Relaxed structures: ScPSe

The amount of As in ScPSe was varied, by putting it in place of one P atom in cells of 48, 24 and 12 atoms. In each cell the atoms and the lattice relaxed.

ScPSe (P4/nmm), relaxed in LDA (GPAW):
{"group": "P4/nmm", "origin": 2, "cell": {"a": 3.536, "c": 8.13}, "sites": [["P", "2a", 0.25, 0.75, 0], ["Sc", "2c", 0.25, 0.25, 0.7402], ["Se", "2c", 0.25, 0.25, 0.3738]]}

ScPSe (P4/nmm), relaxed in r2SCAN (our DFT code) (doubtful: it relaxed to a cell whose proportions differ from the given one's by over 8%):
{"group": "P4/nmm", "origin": 2, "cell": {"a": 3.53, "c": 9.144}, "sites": [["P", "2a", 0.25, 0.75, 0], ["Sc", "2c", 0.25, 0.25, 0.7602], ["Se", "2c", 0.25, 0.25, 0.3527]]}

ScPSe (P4/nmm), relaxed in TM (VASP):
{"group": "P4/nmm", "origin": 2, "cell": {"a": 3.577, "c": 8.313}, "sites": [["P", "2a", 0.25, 0.75, 0], ["Sc", "2c", 0.25, 0.25, 0.7429], ["Se", "2c", 0.25, 0.25, 0.3719]]}

ScPSe (P4/nmm), relaxed in HSE06 (our DFT code):
{"group": "P4/nmm", "origin": 2, "cell": {"a": 3.591, "c": 8.35}, "sites": [["P", "2a", 0.25, 0.75, 0], ["Sc", "2c", 0.25, 0.25, 0.7392], ["Se", "2c", 0.25, 0.25, 0.3722]]}

ScPSe (P4/nmm), relaxed in HISS (our DFT code):
{"group": "P4/nmm", "origin": 2, "cell": {"a": 3.573, "c": 8.433}, "sites": [["P", "2a", 0.25, 0.75, 0], ["Sc", "2c", 0.25, 0.25, 0.741], ["Se", "2c", 0.25, 0.25, 0.3696]]}

As substituting for P in ScPSe (P4/nmm), 6.25% As, relaxed in PBEsol (our DFT code) (doubtful: differences from other cells or methods may come from unequal k-meshes, smearings or other settings):
{"group": "I-42m", "cell": {"a": 10.077, "c": 16.519}, "sites": [["As", "2a", 0, 0, 0], ["P", "2b", 0, 0, 0.5], ["P", "4c", 0, 0.5, 0], ["P", "8f", 0, 0.255, 0], ["P", "8g", 0, 0.2493, 0.5], ["P", "8i", 0.2492, 0.2492, 0.4997], ["Sc", "8i", 0.1248, 0.1248, 0.3688], ["Sc", "8i", 0.1266, 0.1266, 0.8677], ["Sc", "16j", 0.125, 0.3749, 0.6311], ["Se", "8i", 0.1248, 0.1248, 0.1877], ["Se", "8i", 0.1251, 0.1251, 0.6879], ["Se", "16j", 0.1243, 0.3748, 0.312]]}

As substituting for P in ScPSe (P4/nmm), 6.25% As, relaxed in r2SCAN (our DFT code) (doubtful: it relaxed to a cell whose proportions differ from the given one's by over 8%):
{"group": "I-42m", "cell": {"a": 9.964, "c": 18.758}, "sites": [["As", "2a", 0, 0, 0], ["P", "2b", 0, 0, 0.5], ["P", "4c", 0, 0.5, 0], ["P", "8f", 0, 0.2548, 0], ["P", "8g", 0, 0.2492, 0.5], ["P", "8i", 0.2492, 0.2492, 0.4997], ["Sc", "8i", 0.1248, 0.1248, 0.3822], ["Sc", "8i", 0.1265, 0.1265, 0.8811], ["Sc", "16j", 0.125, 0.3748, 0.6178], ["Se", "8i", 0.125, 0.125, 0.1735], ["Se", "8i", 0.125, 0.125, 0.6736], ["Se", "16j", 0.1243, 0.3749, 0.3262]]}

As substituting for P in ScPSe (P4/nmm), 6.25% As, relaxed in HSE06 (our DFT code):
{"group": "I-42m", "cell": {"a": 10.191, "c": 16.657}, "sites": [["As", "2a", 0, 0, 0], ["P", "2b", 0, 0, 0.5], ["P", "4c", 0, 0.5, 0], ["P", "8f", 0, 0.2552, 0], ["P", "8g", 0, 0.2487, 0.5], ["P", "8i", 0.2492, 0.2492, 0.4997], ["Sc", "8i", 0.1247, 0.1247, 0.3694], ["Sc", "8i", 0.1267, 0.1267, 0.8677], ["Sc", "16j", 0.125, 0.3749, 0.6307], ["Se", "8i", 0.1249, 0.1249, 0.1861], ["Se", "8i", 0.1251, 0.1251, 0.6864], ["Se", "16j", 0.1242, 0.3747, 0.3134]]}

As substituting for P in ScPSe (P4/nmm), 6.25% As, relaxed in HISS (our DFT code):
{"group": "I-42m", "cell": {"a": 10.147, "c": 16.777}, "sites": [["As", "2a", 0, 0, 0], ["P", "2b", 0, 0, 0.5], ["P", "4c", 0, 0.5, 0], ["P", "8f", 0, 0.2552, 0], ["P", "8g", 0, 0.2487, 0.5], ["P", "8i", 0.2491, 0.2491, 0.4997], ["Sc", "8i", 0.1247, 0.1247, 0.3702], ["Sc", "8i", 0.1266, 0.1266, 0.8684], ["Sc", "16j", 0.125, 0.3749, 0.6299], ["Se", "8i", 0.1249, 0.1249, 0.185], ["Se", "8i", 0.1251, 0.1251, 0.6853], ["Se", "16j", 0.1243, 0.3747, 0.3146]]}

As substituting for P in ScPSe (P4/nmm), 12.5% As, relaxed in PBEsol (our DFT code) (doubtful: differences from other cells or methods may come from unequal k-meshes, smearings or other settings):
{"group": "I-4m2", "cell": {"a": 7.175, "c": 16.422}, "sites": [["As", "2a", 0, 0, 0], ["P", "2b", 0, 0, 0.5], ["P", "4f", 0, 0.5, 0.5006], ["P", "8g", 0.2454, 0.2454, 0.5], ["Sc", "8i", 0, 0.2504, 0.3682], ["Sc", "8i", 0, 0.2525, 0.8672], ["Se", "8i", 0, 0.2492, 0.6884], ["Se", "8i", 0, 0.2499, 0.1879]]}

As substituting for P in ScPSe (P4/nmm), 12.5% As, relaxed in r2SCAN (our DFT code):
{"group": "I-4m2", "cell": {"a": 7.221, "c": 16.95}, "sites": [["As", "2a", 0, 0, 0], ["P", "2b", 0, 0, 0.5], ["P", "4f", 0, 0.5, 0.5009], ["P", "8g", 0.2455, 0.2455, 0.5], ["Sc", "8i", 0, 0.2504, 0.3696], ["Sc", "8i", 0, 0.2522, 0.8681], ["Se", "8i", 0, 0.249, 0.686], ["Se", "8i", 0, 0.2503, 0.1851]]}

As substituting for P in ScPSe (P4/nmm), 12.5% As, relaxed in HSE06 (our DFT code):
{"group": "I-4m2", "cell": {"a": 7.225, "c": 16.652}, "sites": [["As", "2a", 0, 0, 0], ["P", "2b", 0, 0, 0.5], ["P", "4f", 0, 0.5, 0.5008], ["P", "8g", 0.2455, 0.2455, 0.5], ["Sc", "8i", 0, 0.2504, 0.3682], ["Sc", "8i", 0, 0.2523, 0.8669], ["Se", "8i", 0, 0.2491, 0.6874], ["Se", "8i", 0, 0.2502, 0.1867]]}

As substituting for P in ScPSe (P4/nmm), 12.5% As, relaxed in HISS (our DFT code):
{"group": "I-4m2", "cell": {"a": 7.199, "c": 16.73}, "sites": [["As", "2a", 0, 0, 0], ["P", "2b", 0, 0, 0.5], ["P", "4f", 0, 0.5, 0.501], ["P", "8g", 0.2455, 0.2455, 0.5], ["Sc", "8i", 0, 0.2503, 0.3689], ["Sc", "8i", 0, 0.2522, 0.8672], ["Se", "8i", 0, 0.2489, 0.6866], ["Se", "8i", 0, 0.2503, 0.1856]]}

As substituting for P in ScPSe (P4/nmm), 25% As, relaxed in PBEsol (our DFT code) (doubtful: the k-mesh, or the interpolation on it, may be too coarse):
{"group": "I-42m", "cell": {"a": 5.127, "c": 16.23}, "sites": [["As", "2a", 0, 0, 0], ["P", "2b", 0, 0, 0.5], ["P", "4c", 0, 0.5, 0], ["Sc", "8i", 0.2464, 0.2464, 0.3686], ["Se", "8i", 0.2481, 0.2481, 0.1871]]}

As substituting for P in ScPSe (P4/nmm), 25% As, relaxed in LDA (GPAW) (doubtful: the k-mesh, or the interpolation on it, may be too coarse):
{"group": "I-42m", "cell": {"a": 5.088, "c": 16.025}, "sites": [["As", "2a", 0, 0, 0], ["P", "2b", 0, 0, 0.5], ["P", "4c", 0, 0.5, 0], ["Sc", "8i", 0.2465, 0.2465, 0.3685], ["Se", "8i", 0.2482, 0.2482, 0.1872]]}

As substituting for P in ScPSe (P4/nmm), 25% As, relaxed in r2SCAN (our DFT code) (doubtful: the k-mesh, or the interpolation on it, may be too coarse):
{"group": "I-42m", "cell": {"a": 5.171, "c": 16.64}, "sites": [["As", "2a", 0, 0, 0], ["P", "2b", 0, 0, 0.5], ["P", "4c", 0, 0.5, 0], ["Sc", "8i", 0.247, 0.247, 0.368], ["Se", "8i", 0.2486, 0.2486, 0.1863]]}

As substituting for P in ScPSe (P4/nmm), 25% As, relaxed in TM (VASP) (doubtful: the k-mesh, or the interpolation on it, may be too coarse):
{"group": "I-42m", "cell": {"a": 5.15, "c": 16.378}, "sites": [["As", "2a", 0, 0, 0], ["P", "2b", 0, 0, 0.5], ["P", "4c", 0, 0.5, 0], ["Sc", "8i", 0.2465, 0.2465, 0.3684], ["Se", "8i", 0.2481, 0.2481, 0.1872]]}

As substituting for P in ScPSe (P4/nmm), 25% As, relaxed in HSE06 (our DFT code):
{"group": "I-42m", "cell": {"a": 5.134, "c": 16.648}, "sites": [["As", "2a", 0, 0, 0], ["P", "2b", 0, 0, 0.5], ["P", "4c", 0, 0.5, 0], ["Sc", "8i", 0.2473, 0.2473, 0.3662], ["Se", "8i", 0.2488, 0.2488, 0.1876]]}
